Trigonal SrWF6 from first principles

This crystal was built from SrMoF6 (P312) by replacing Mo by W.

r2SCAN: meta-GGA DFT (our DFT code), gave the structure
PBEsol: plane-wave DFT (VASP), relaxed for itself
PET-OMat-S: machine-learned potential, relaxed for itself

Computing times, on virtual CPUs of a shared AMD EPYC server
Method | k-points | One run
r2SCAN (our DFT code) | 6×6×5 | 30 s on 1 CPU
r2SCAN (VASP) | 6×6×5 | not given
PBEsol (VASP) | 6×6×5 | not given
rSCAN (VASP) | 6×6×5 | not given
HSE06 (VASP) | 3×3×3 | not given
PET-OMat-S | n/a | under 1 s on 1 CPU
One run is the wall time to compute the 8-atom cell from scratch, at fixed geometry with those k-points, plus any analysis of its bands, orbitals and charges, which differs between methods.

Property | r2SCAN | PBEsol | PET-OMat-S
Formation energy (eV/atom) | −3.052 | −2.832 | n/a
Volume per atom (Å³) | 16.86 | 17.05 | 18.22
Bulk modulus (GPa) | n/a | 28 | 27
Shear modulus (GPa) | n/a | 10 | 11
Debye temperature from elasticity (K) | n/a | 188 | 197
Highest TO phonon at Γ (cm⁻¹) | 629 | 626 | 580

It has no band gap in r2SCAN. Local-orbital LDA in the program SIESTA disagrees on the volume per atom, giving 15.36 Å³. The hybrid HSE06 in our DFT code has no result, as its electronic state failed the program's own checks. The hybrid HISS in our DFT code has no result, as its electronic state failed the program's own checks.

At 0 K, r2SCAN finds no imaginary vibration at the zone centre, though local-orbital LDA in the program SIESTA finds it unstable, with imaginary vibration at the zone centre (down to 27i cm⁻¹).

The crystal is trigonal (P312). Its primitive cell in fractional coordinates:
a, b, c = 5.373, 5.373, 5.394 Å; α, β, γ = 90°, 90°, 120°
F 0.045 0.3749 0.2774
F 0.6251 0.6701 0.2774
F 0.3299 0.955 0.2774
F 0.6251 0.955 0.7226
F 0.3299 0.3749 0.7226
F 0.045 0.6701 0.7226
Sr 0 0 0
W 0.3333 0.6667 0.5